Relaxed structures: WMo2N3

The Mo and W atoms of WMo2N3 were arranged in different patterns on the sites that they share. All patterns used one cell of 12 atoms with 6 of these sites, and the atoms and the lattice relaxed.

WMo2N3 (C2/m), C2/m order with 50% unlike pairs, unstable to distortion according to a learned potential, relaxed in PBE (VASP):
{"group": "C2/m", "cell": {"a": 12.475, "b": 2.858, "c": 7.574, "beta": 115.76}, "sites": [["Mo", "4i", 0.1676, 0, 0.834], ["Mo", "4i", 0.1679, 0.5, 0.3342], ["N", "4i", 0.0274, 0.5, 0.8056], ["N", "4i", 0.1374, 0, 0.5273], ["N", "4i", 0.193, 0, 0.1379], ["W", "2a", 0, 0, 0], ["W", "2d", 0, 0.5, 0.5]]}

WMo2N3 (Cm), unstable to distortion according to a learned potential, relaxed in PBE (VASP):
{"group": "Cm", "cell": {"a": 12.476, "b": 2.858, "c": 7.575, "beta": 115.76}, "sites": [["Mo", "2a", 0.0002, 0.5, 0.4984], ["Mo", "2a", 0.1674, 0.5, 0.3346], ["Mo", "2a", 0.3331, 0.5, 0.1688], ["Mo", "2a", 0.3343, 0, 0.6649], ["N", "2a", 0.0299, 0.5, 0.808], ["N", "2a", 0.1399, 0, 0.5298], ["N", "2a", 0.1929, 0, 0.1361], ["N", "2a", 0.3058, 0.5, 0.8617], ["N", "2a", 0.3614, 0.5, 0.4721], ["N", "2a", 0.4723, 0, 0.1925], ["W", "2a", 0.1677, 0, 0.8324], ["W", "2a", 0.4995, 0.5, 0.0003]]}

WMo2N3 (C2/m), C2/m order with 33% unlike pairs, unstable to distortion according to a learned potential, relaxed in PBE (VASP):
{"group": "C2/m", "cell": {"a": 12.476, "b": 2.859, "c": 7.573, "beta": 115.77}, "sites": [["Mo", "2b", 0, 0.5, 0], ["Mo", "2c", 0, 0, 0.5], ["Mo", "4i", 0.1657, 0.5, 0.8336], ["N", "4i", 0.0291, 0.5, 0.3065], ["N", "4i", 0.1398, 0, 0.0292], ["N", "4i", 0.1952, 0, 0.6378], ["W", "4i", 0.1662, 0, 0.3312]]}
